Relaxed structures: Pb2SSe

In Pb2SSe, every Pb atom was replaced by Mg, Sr or Ba. Each began in the structure of Pb2SSe, and the atoms and the lattice relaxed within its symmetry.

Pb2SSe (R-3m), relaxed in r2SCAN (VASP):
{"group": "R-3m", "cell": {"a": 4.296, "c": 21.041}, "sites": [["Pb", "6c", 0, 0, 0.2469], ["S", "3b", 0, 0, 0.5], ["Se", "3a", 0, 0, 0]]}

Pb2SSe (R-3m), relaxed in optB88-vdW (SIESTA):
{"group": "R-3m", "cell": {"a": 4.337, "c": 21.215}, "sites": [["Pb", "6c", 0, 0, 0.2468], ["S", "3b", 0, 0, 0.5], ["Se", "3a", 0, 0, 0]]}

Sr2SSe (R-3m), relaxed in optB88-vdW (SIESTA):
{"group": "R-3m", "cell": {"a": 4.352, "c": 21.322}, "sites": [["S", "3b", 0, 0, 0.5], ["Se", "3a", 0, 0, 0], ["Sr", "6c", 0, 0, 0.2473]]}

Ba2SSe (R-3m), relaxed in r2SCAN (VASP):
{"group": "R-3m", "cell": {"a": 4.618, "c": 22.641}, "sites": [["Ba", "6c", 0, 0, 0.2473], ["S", "3b", 0, 0, 0.5], ["Se", "3a", 0, 0, 0]]}

Ba2SSe (R-3m), relaxed in optB88-vdW (SIESTA):
{"group": "R-3m", "cell": {"a": 4.605, "c": 22.589}, "sites": [["Ba", "6c", 0, 0, 0.2473], ["S", "3b", 0, 0, 0.5], ["Se", "3a", 0, 0, 0]]}

Ba2SSe (R-3m), held on the lattice of Pb2SSe, relaxed in r2SCAN (VASP):
{"group": "R-3m", "cell": {"a": 4.296, "c": 21.041}, "sites": [["Ba", "6c", 0, 0, 0.2469], ["S", "3b", 0, 0, 0.5], ["Se", "3a", 0, 0, 0]]}

Ba2SSe (R-3m), held on the lattice of Pb2SSe, relaxed in optB88-vdW (SIESTA):
{"group": "R-3m", "cell": {"a": 4.337, "c": 21.214}, "sites": [["Ba", "6c", 0, 0, 0.2471], ["S", "3b", 0, 0, 0.5], ["Se", "3a", 0, 0, 0]]}
